Relaxed structures: Mg2ZnO3

One point defect at a time was put into strained Mg2ZnO3: Zn vacancy; H interstitial. The perfect cell has 24 atoms. Its lattice was held, and the atoms relaxed.

Mg2ZnO3 (P-3m1), under +3% of biaxial strain in the (0001) plane ({111} on the underlying cubic axes), relaxed in PBEsol (Quantum ESPRESSO):
{"group": "P-3m1", "cell": {"a": 3.086, "c": 7.192}, "sites": [["Mg", "2d", "1/3", "2/3", 0.1671], ["O", "1a", 0, 0, 0], ["O", "2d", "1/3", "2/3", 0.6702], ["Zn", "1b", 0, 0, 0.5]]}

A neutral Zn vacancy in Mg2ZnO3 (P-3m1), under +3% of biaxial strain in the (0001) plane ({111} on the underlying cubic axes), 24-atom cell, spin-polarized, relaxed in PBEsol (Quantum ESPRESSO):
{"group": "P-3m1", "cell": {"a": 6.173, "c": 7.192}, "sites": [["Mg", "2d", "1/3", "2/3", 0.1597], ["Mg", "6i", 0.1627, 0.3253, 0.8234], ["O", "1a", 0, 0, 0], ["O", "2d", "1/3", "2/3", 0.6708], ["O", "3e", 0, 0.5, 0], ["O", "6i", 0.1766, 0.3531, 0.3243], ["Zn", "3f", 0, 0.5, 0.5]]}

A neutral H interstitial in Mg2ZnO3 (P-3m1), under +3% of biaxial strain in the (0001) plane ({111} on the underlying cubic axes), 24-atom cell, relaxed in PBEsol (Quantum ESPRESSO):
{"group": "P3m1", "cell": {"a": 6.173, "c": 7.192}, "sites": [["H", "1a", 0, 0, 0.5649], ["Mg", "1a", 0, 0, 0.162], ["Mg", "1b", "1/3", "2/3", 0.8285], ["Mg", "3d", 0.3408, 0.1704, 0.8302], ["Mg", "3d", 0.5009, 0.0018, 0.1561], ["O", "1a", 0, 0, 0.7051], ["O", "1b", "1/3", "2/3", 0.3116], ["O", "1c", "2/3", "1/3", 0.9915], ["O", "3d", 0.0019, 0.5009, 0.6639], ["O", "3d", 0.1675, 0.3351, 0.9956], ["O", "3d", 0.3353, 0.1676, 0.3223], ["Zn", "1c", "2/3", "1/3", 0.4916], ["Zn", "3d", 0.1796, 0.3592, 0.4813]]}
